Relaxed structures: TiAl3

In TiAl3, every Ti atom was replaced by Nb, Hf or Ta. Each began in the structure of TiAl3, and the atoms and the lattice relaxed within its symmetry.

HfAl3 (I4/mmm), relaxed in LDA (Quantum ESPRESSO):
{"group": "I4/mmm", "cell": {"a": 3.881, "c": 8.768}, "sites": [["Al", "2b", 0, 0, 0.5], ["Al", "4d", 0, 0.5, 0.25], ["Hf", "2a", 0, 0, 0]]}

HfAl3 (I4/mmm), held on the lattice of TiAl3, relaxed in PBEsol (our DFT code):
{"group": "I4/mmm", "cell": {"a": 3.817, "c": 8.546}, "sites": [["Al", "2b", 0, 0, 0.5], ["Al", "4d", 0, 0.5, 0.25], ["Hf", "2a", 0, 0, 0]]}

HfAl3 (I4/mmm), held on the lattice of TiAl3, relaxed in LDA (Quantum ESPRESSO):
{"group": "I4/mmm", "cell": {"a": 3.779, "c": 8.477}, "sites": [["Al", "2b", 0, 0, 0.5], ["Al", "4d", 0, 0.5, 0.25], ["Hf", "2a", 0, 0, 0]]}

HfAl3 (I4/mmm), held on the lattice of TiAl3, relaxed in PBE (CP2K):
{"group": "I4/mmm", "cell": {"a": 3.844, "c": 8.604}, "sites": [["Al", "2b", 0, 0, 0.5], ["Al", "4d", 0, 0.5, 0.25], ["Hf", "2a", 0, 0, 0]]}
